Relaxed structures: ZnGeN2

In ZnGeN2, every Ge atom was replaced by Si or Sn. Each began in the structure of ZnGeN2, and the atoms and the lattice relaxed within its symmetry.

ZnGeN2 (P-6m2), unstable to distortion according to a learned potential, relaxed in rev-vdW-DF2 (VASP):
{"group": "P-6m2", "cell": {"a": 3.298, "c": 5.553}, "sites": [["Ge", "1e", "2/3", "1/3", 0], ["N", "1a", 0, 0, 0], ["N", "1d", "1/3", "2/3", 0.5], ["Zn", "1b", 0, 0, 0.5]]}

ZnSiN2 (P-6m2), unstable to distortion according to a learned potential, relaxed in rev-vdW-DF2 (VASP):
{"group": "P-6m2", "cell": {"a": 3.177, "c": 5.562}, "sites": [["N", "1a", 0, 0, 0], ["N", "1d", "1/3", "2/3", 0.5], ["Si", "1e", "2/3", "1/3", 0], ["Zn", "1b", 0, 0, 0.5]]}

ZnSnN2 (P-6m2), unstable to distortion according to a learned potential, relaxed in rev-vdW-DF2 (VASP):
{"group": "P-6m2", "cell": {"a": 3.522, "c": 5.018}, "sites": [["N", "1a", 0, 0, 0], ["N", "1d", "1/3", "2/3", 0.5], ["Sn", "1e", "2/3", "1/3", 0], ["Zn", "1b", 0, 0, 0.5]]}

ZnSiN2 (P-6m2), held on the lattice of ZnGeN2, relaxed in rev-vdW-DF2 (VASP):
{"group": "P-6m2", "cell": {"a": 3.298, "c": 5.553}, "sites": [["N", "1a", 0, 0, 0], ["N", "1d", "1/3", "2/3", 0.5], ["Si", "1e", "2/3", "1/3", 0], ["Zn", "1b", 0, 0, 0.5]]}
